Computed properties of TaNbV (Imma)

The starting structure is that of TaV2 (Fd-3m), with half of the V replaced by Nb in one ordered arrangement.

Method
GPAW relaxed the cell in PBE, with GPAW's PBE PAW data sets, plane waves to 500 eV, Gaussian smearing of 0.1 eV. That geometry also served for rSCAN (VASP). A copy was also relaxed with the machine-learned potential PET-OMat-S.

Computing times, on virtual CPUs of a shared server
Method | k-points | One run
PBE (GPAW) | 10×10×10 | 1.7 min on 8 CPUs
rSCAN (VASP) | 10×10×10 | not given
PET-OMat-S | n/a | under 1 s on 1 CPU
One run is the wall time to compute the 6-atom cell from scratch, at fixed geometry with those k-points, plus any analysis of its bands, orbitals and charges, which differs between methods.

The density of states is a broadened average over interpolated bands, and can be 20% or more from the value at the Fermi level itself.

Structure
The crystal is orthorhombic, Imma (No. 74), with a = 5.197 Å, b = 5.306 Å, c = 7.357 Å. Its sites are V 4d (1/4, 1/4, 3/4); Nb 4b (0, 0, 1/2); Ta 4e (0, 1/4, 0.123).

Properties
Method | Formation energy (eV/atom) | Volume per atom (Å³) | Bulk modulus (GPa) | Density of states at E_F (states/eV per atom)
PBE | 0.022 | 16.90 | n/a | 0.99
PET-OMat-S | 0.030 | 17.04 | 179 | n/a
rSCAN | n/a | n/a | n/a | 0.90

It has no band gap in PBE, and the states at the Fermi level are mainly V d and Ta d.

Stability
At 0 K, PET-OMat-S finds no imaginary vibration in a supercell of 48 atoms. In PBE it is unstable against its elements.